Computed properties of Nb3C (Pmmn)

The starting structure is a calculated one from the Open Quantum Materials Database.

We optimised the atoms and lattice with plane-wave r2SCAN in VASP, keeping the symmetry. We then ran the hybrid HSE06 (VASP) on the result. For comparison we relaxed it with PBEsol (GPAW) and the machine-learned potential PET-MAD-S 1.6.

Computing times, on virtual CPUs of a shared Intel Xeon server
Method | k-points | One run
r2SCAN (VASP) | 9×5×13 | not given
r2SCAN (GPAW) | 9×5×13 | 5.6 min on 8 CPUs
PBEsol (GPAW) | 9×5×13 | 3.2 min on 8 CPUs
SCAN (GPAW) | 9×5×13 | 8 min on 8 CPUs
MS0 (VASP) | 9×5×13 | not given
HSE06 (VASP) | 8×4×10 | not given
PET-MAD-S 1.6 | n/a | under 1 s on 1 CPU
One run is the wall time to compute the 8-atom cell from scratch, at fixed geometry with those k-points, plus any analysis of its bands, orbitals and charges, which differs between methods. HSE06 (VASP) takes its exact exchange from every second k-point along each axis.

The formation energy's elemental references include diamond-cubic C. HSE06 tends to make a metal's bands too wide and its moments too large, so a GGA is often nearer to measurement. The density of states is a broadened average over interpolated bands, and can be 20% or more from the value at the Fermi level itself.

Property | Method and value
Formation energy (eV/atom) | r2SCAN gives −0.399, PBEsol gives −0.352, PET-MAD-S 1.6 gives −0.383
Volume per atom (Å³) | r2SCAN gives 15.28, PBEsol gives 14.86, PET-MAD-S 1.6 gives 15.37
Bulk modulus (GPa) | PET-MAD-S 1.6 gives 188
Density of states within 0.4 eV of E_F (states/eV per atom) | r2SCAN gives 0.51, HSE06 gives 0.36, PBEsol gives 0.57

It has no band gap in r2SCAN, and the states at the Fermi level are mainly Nb d. It has none in HSE06 either.

At 0 K, PET-MAD-S 1.6 finds no imaginary vibration in a supercell of 64 atoms.

The crystal is orthorhombic (Pmmn). Its primitive cell in POSCAR format:
Nb3C
1.0
4.6206 0 0
0 8.725 0
0 0 3.0319
C Nb
2 6
Direct
0 0.5 0.8871
0.5 0 0.1129
0 0 0.0511
0.5 0.5 0.9489
0 0.3281 0.3922
0.5 0.1719 0.6078
0 0.6719 0.3922
0.5 0.8281 0.6078